Relaxed structures: Be12Ta

In Be12Ta, every Ta atom was replaced by Ti, Cr or Co. Each began in the structure of Be12Ta, and the atoms and the lattice relaxed within its symmetry.

Be12Ta (I4/mmm), relaxed in PBEsol (VASP):
{"group": "I4/mmm", "cell": {"a": 7.275, "c": 4.195}, "sites": [["Be", "8f", 0.25, 0.25, 0.25], ["Be", "8i", 0, 0.352, 0], ["Be", "8j", 0, 0.2155, 0.5], ["Ta", "2a", 0, 0, 0]]}

Be12Ti (I4/mmm), relaxed in PBEsol (VASP):
{"group": "I4/mmm", "cell": {"a": 7.297, "c": 4.14}, "sites": [["Be", "8f", 0.25, 0.25, 0.25], ["Be", "8i", 0, 0.3511, 0], ["Be", "8j", 0, 0.2168, 0.5], ["Ti", "2a", 0, 0, 0]]}

Be12Cr (I4/mmm), spin-polarized, relaxed in PBEsol (VASP):
{"group": "I4/mmm", "cell": {"a": 7.169, "c": 4.099}, "sites": [["Be", "8f", 0.25, 0.25, 0.25], ["Be", "8i", 0, 0.3478, 0], ["Be", "8j", 0, 0.2108, 0.5], ["Cr", "2a", 0, 0, 0]]}

Be12Co (I4/mmm), relaxed in PBEsol (VASP):
{"group": "I4/mmm", "cell": {"a": 7.129, "c": 4.07}, "sites": [["Be", "8f", 0.25, 0.25, 0.25], ["Be", "8i", 0, 0.3444, 0], ["Be", "8j", 0, 0.2129, 0.5], ["Co", "2a", 0, 0, 0]]}

Be12Cr (I4/mmm), held on the lattice of Be12Ta, spin-polarized, relaxed in PBEsol (VASP):
{"group": "I4/mmm", "cell": {"a": 7.274, "c": 4.196}, "sites": [["Be", "8f", 0.25, 0.25, 0.25], ["Be", "8i", 0, 0.347, 0], ["Be", "8j", 0, 0.2114, 0.5], ["Cr", "2a", 0, 0, 0]]}
